Crystal record: Ag4RuIrAl2 (P3m1)

This crystal was modelled from Ag2CuAl (P3m1; itself made from Ag by substitution) by replacing Cu by Ir, then making a 1 + 1 superlattice of Ir and Ru (0001) planes.

Structure relaxed by PBEsol in the program ABINIT. Relaxed separately: the machine-learned potential PET-OMat-S and PBE (VASP).

Computing times, on virtual CPUs of a shared server
Method | k-points | One run
PBEsol (ABINIT) | 16×16×2 | 2.6 min on 8 CPUs
PBE (VASP) | 16×16×2 | not given
rSCAN (Quantum ESPRESSO) | 16×16×2 | not given
PET-OMat-S | n/a | under 1 s on 1 CPU
One run is the wall time to compute the 8-atom cell from scratch, at fixed geometry with those k-points, plus any analysis of its bands, orbitals and charges, which differs between methods.

The density of states is a broadened average over interpolated bands, and can be 20% or more from the value at the Fermi level itself.

data_Ag4RuIrAl2
_symmetry_space_group_name_H-M 'P3m1'
_symmetry_Int_Tables_number 156
_cell_length_a 2.84
_cell_length_b 2.84
_cell_length_c 17.608
_cell_angle_alpha 90
_cell_angle_beta 90
_cell_angle_gamma 120
loop_
_atom_site_label
_atom_site_fract_x
_atom_site_fract_y
_atom_site_fract_z
Al1 0.6667 0.3333 0.3673
Al2 0.6667 0.3333 0.8693
Ru1 0 0 0.2604
Ir1 0 0 0.7619
Ag1 0 0 0.4922
Ag2 0 0 0.993
Ag3 0.3333 0.6667 0.1286
Ag4 0.3333 0.6667 0.6273

Property | PBEsol | PET-OMat-S | PBE
Formation energy (eV/atom) | −0.051 | −0.067 | −0.057
Volume per atom (Å³) | 15.37 | 16.07 | 16.09
Bulk modulus (GPa) | n/a | 123 | n/a
Density of states within 0.4 eV of E_F (states/eV per atom) | 0.50 | n/a | 0.51

It has no band gap in PBEsol, and the states at the Fermi level are mainly Ru d and Ir d.

At 0 K, PET-OMat-S finds it unstable, with imaginary vibration in a supercell of 32 atoms (down to 69i cm⁻¹).